Relaxed structures: Sr3P2O8

Biaxial strain was applied to Sr3P2O8 in the (0001) plane. Positive strain is tensile. The atoms and the rest of the lattice relaxed, so that the only stress is the imposed one.

Sr3P2O8 (R-3m), relaxed in LDA (VASP):
{"group": "R-3m", "cell": {"a": 5.307, "c": 19.506}, "sites": [["O", "6c", 0, 0, 0.3283], ["O", "18h", 0.0167, 0.5083, 0.2328], ["P", "6c", 0, 0, 0.4069], ["Sr", "3a", 0, 0, 0], ["Sr", "6c", 0, 0, 0.2055]]}

Sr3P2O8 (R-3m), relaxed in PBE (SIESTA):
{"group": "R-3m", "cell": {"a": 5.415, "c": 20.082}, "sites": [["O", "6c", 0, 0, 0.3295], ["O", "18h", 0.0169, 0.5085, 0.2331], ["P", "6c", 0, 0, 0.4069], ["Sr", "3a", 0, 0, 0], ["Sr", "6c", 0, 0, 0.2076]]}

Sr3P2O8 (R-3m), -0.8% biaxial strain in the (0001) plane, relaxed in LDA (VASP):
{"group": "R-3m", "cell": {"a": 5.264, "c": 19.597}, "sites": [["O", "6c", 0, 0, 0.3287], ["O", "18h", 0.0149, 0.5075, 0.2327], ["P", "6c", 0, 0, 0.4069], ["Sr", "3a", 0, 0, 0], ["Sr", "6c", 0, 0, 0.2058]]}

Sr3P2O8 (R-3m), -0.8% biaxial strain in the (0001) plane, relaxed in PBE (SIESTA):
{"group": "R-3m", "cell": {"a": 5.371, "c": 20.18}, "sites": [["O", "6c", 0, 0, 0.3298], ["O", "18h", 0.0152, 0.5076, 0.233], ["P", "6c", 0, 0, 0.4069], ["Sr", "3a", 0, 0, 0], ["Sr", "6c", 0, 0, 0.2078]]}

Sr3P2O8 (R-3m), +0.8% biaxial strain in the (0001) plane, relaxed in LDA (VASP):
{"group": "R-3m", "cell": {"a": 5.349, "c": 19.418}, "sites": [["O", "6c", 0, 0, 0.328], ["O", "18h", 0.0184, 0.5092, 0.2328], ["P", "6c", 0, 0, 0.4069], ["Sr", "3a", 0, 0, 0], ["Sr", "6c", 0, 0, 0.2052]]}

Sr3P2O8 (R-3m), +0.8% biaxial strain in the (0001) plane, relaxed in PBE (SIESTA):
{"group": "R-3m", "cell": {"a": 5.458, "c": 19.999}, "sites": [["O", "6c", 0, 0, 0.3291], ["O", "18h", 0.0186, 0.5093, 0.2331], ["P", "6c", 0, 0, 0.4068], ["Sr", "3a", 0, 0, 0], ["Sr", "6c", 0, 0, 0.2074]]}

Sr3P2O8 (R-3m), +1.6% biaxial strain in the (0001) plane, relaxed in LDA (VASP):
{"group": "R-3m", "cell": {"a": 5.392, "c": 19.332}, "sites": [["O", "6c", 0, 0, 0.3276], ["O", "18h", 0.0202, 0.5101, 0.2329], ["P", "6c", 0, 0, 0.4068], ["Sr", "3a", 0, 0, 0], ["Sr", "6c", 0, 0, 0.2048]]}

Sr3P2O8 (R-3m), +1.6% biaxial strain in the (0001) plane, relaxed in PBE (SIESTA):
{"group": "R-3m", "cell": {"a": 5.501, "c": 19.917}, "sites": [["O", "6c", 0, 0, 0.3288], ["O", "18h", 0.0203, 0.5102, 0.2332], ["P", "6c", 0, 0, 0.4068], ["Sr", "3a", 0, 0, 0], ["Sr", "6c", 0, 0, 0.2072]]}

Sr3P2O8 (R-3m), +1.6% biaxial strain in the (0001) plane, other dimensions held, relaxed in LDA (VASP):
{"group": "R-3m", "cell": {"a": 5.392, "c": 19.506}, "sites": [["O", "6c", 0, 0, 0.3281], ["O", "18h", 0.0201, 0.5101, 0.2331], ["P", "6c", 0, 0, 0.4068], ["Sr", "3a", 0, 0, 0], ["Sr", "6c", 0, 0, 0.2055]]}

Sr3P2O8 (R-3m), +1.6% biaxial strain in the (0001) plane, other dimensions held, relaxed in PBE (SIESTA):
{"group": "R-3m", "cell": {"a": 5.501, "c": 20.083}, "sites": [["O", "6c", 0, 0, 0.3292], ["O", "18h", 0.0203, 0.5101, 0.2335], ["P", "6c", 0, 0, 0.4067], ["Sr", "3a", 0, 0, 0], ["Sr", "6c", 0, 0, 0.2079]]}
